Tetragonal Y3ScIn4 from first principles

The starting structure is a calculated one from the Alexandria database (agm005926576).

How was it computed?
r2SCAN: meta-GGA DFT (our DFT code), gave the structure
HSE06: hybrid DFT (our DFT code), at the r2SCAN geometry
PBEsol: plane-wave DFT (our DFT code), relaxed for itself
MACE-MPA-0: machine-learned potential, relaxed for itself

Computing times, on virtual CPUs of a shared AMD EPYC server
Method | k-points | One run
r2SCAN (our DFT code) | 11×11×3 | 54 s on 1 CPU
r2SCAN (VASP) | 11×11×3 | not given
PBEsol (our DFT code) | 11×11×3 | 28 s on 1 CPU
rMS-RPBEl (VASP) | 11×11×3 | not given
r2SCAN+rVV10 (our DFT code) | 11×11×3 | 33 s on 1 CPU
HSE06 (our DFT code) | 10×10×3 | 50 s on 8 CPUs
HSE12s (our DFT code) | 10×10×3 | 45 s on 8 CPUs
MACE-MPA-0 | n/a | under 1 s on 1 CPU
One run is the wall time to compute the 8-atom cell from scratch, at fixed geometry with those k-points, plus any analysis of its bands, orbitals and charges, which differs between methods.

HSE06 tends to make a metal's bands too wide and its moments too large, so a GGA is often nearer to measurement. The density of states is a broadened average over interpolated bands, and can be 20% or more from the value at the Fermi level itself.

Where are the atoms?
data_Y3ScIn4
_symmetry_space_group_name_H-M 'P4/mmm'
_symmetry_Int_Tables_number 123
_cell_length_a 3.683
_cell_length_b 3.683
_cell_length_c 14.99
_cell_angle_alpha 90
_cell_angle_beta 90
_cell_angle_gamma 90
loop_
_atom_site_label
_atom_site_fract_x
_atom_site_fract_y
_atom_site_fract_z
Sc1 0 0 0.5
Y1 0 0 0
Y2 0 0 0.2595
In1 0.5 0.5 0.1301
In2 0.5 0.5 0.3893

What does the calculation predict?
Property | r2SCAN | HSE06 | PBEsol | MACE-MPA-0
Formation energy (eV/atom) | −0.596 | n/a | −0.538 | −0.484
Volume per atom (Å³) | 25.42 | n/a | 24.49 | 26.01
Bulk modulus (GPa) | n/a | n/a | 66 | 61
Density of states at E_F (states/eV per atom) | 0.51 | 0.41 | 0.53 | n/a
Shear modulus (GPa) | n/a | n/a | 26 | 18
Highest phonon at Γ (cm⁻¹) | n/a | n/a | 189 | 161

It has no band gap in r2SCAN, and the states at the Fermi level are mainly Y d and Sc d. It has none in HSE06 or HSE12s either.

What is known of its stability?
At 0 K, PBEsol finds no imaginary vibration at the zone centre.